Tetragonal Ba2Mn2AlIn5 from first principles

Ba2Mn2AlIn5 was modelled from BaMnAl3 (Pm-3m) by replacing 83.3% of the Al by In in an ordered pattern.

The geometry is from r2SCAN (500 eV cutoff) under symmetry constraints. Values from the hybrid HSE06 follow a separate relaxation.

Computing times, on virtual CPUs of a shared AMD EPYC server
Method | k-points | One run
r2SCAN | 6×6×6 | 2.1 min on 2 CPUs
HSE06 | 6×6×6 | 85 s on 16 CPUs
One run is the wall time to compute the 10-atom cell from scratch, at fixed geometry with those k-points, plus any analysis of its bands, orbitals and charges, which differs between methods.

r2SCAN tends to overstate a metal's moments. The formation energy's elemental references include antiferromagnetic fcc Mn. HSE06 tends to make a metal's bands too wide and its moments too large, so a GGA is often nearer to measurement. Bulk Ba2Mn2AlIn5 was computed with parallel spins. At its relaxed geometry under PBEsol, the lower of two antiparallel starts ends about 190 meV per magnetic atom lower, so the moment, gap and stability given are not the ground state's. That test may not hold for r2SCAN, which finds much larger moments.

Property | r2SCAN | HSE06
Formation energy (eV/atom) | −0.219 | n/a
Spin moment per atom (μB) | 0.35 | 0.46
Volume per atom (Å³) | 26.92 | n/a
Bulk modulus (GPa) | 46 | n/a

It has no band gap in r2SCAN, and the states at the Fermi level are mainly In p and Mn d. It has none in HSE06 either.

At 0 K, PBEsol in a DFT program finds no imaginary vibration at the zone centre, though HSE06 finds it unstable in this magnetic order. Its r2SCAN energy of mixing from BaMnAl3 and BaMnIn3 in the Pm-3m structure is +14 meV/atom.

The crystal is tetragonal (I4/mmm). Its primitive cell in JSON:
{"lattice_angstrom": [[5.163, 0.0, 5.0502], [0.0, 5.163, 5.0502], [0.0, -5.163, 5.0502]], "species": ["In", "In", "In", "In", "In", "Al", "Mn", "Mn", "Ba", "Ba"], "fractional": [[0.0, 0.5, 0.0], [0.0, 0.0, 0.5], [0.5, 0.0, 0.0], [0.5, 0.5, 0.5], [0.5, 0.0, 0.5], [0.5, 0.5, 0.0], [0.5, 0.2582, 0.7582], [0.5, 0.7418, 0.2418], [0.0, 0.0, 0.0], [0.0, 0.5, 0.5]]}